Relaxed structures: SrCd2S3

In SrCd2S3, every Sr atom was replaced by Ca or Pb. Each began in the structure of SrCd2S3, and the atoms and the lattice relaxed within its symmetry.

CaCd2S3 (Cmmm), held on the lattice of SrCd2S3, relaxed in PBEsol (VASP):
{"group": "Cmmm", "cell": {"a": 5.172, "b": 14.883, "c": 3.933}, "sites": [["Ca", "2d", 0, 0, 0.5], ["Cd", "4i", 0, 0.3287, 0], ["S", "2b", 0, 0.5, 0], ["S", "4i", 0, 0.156, 0]]}
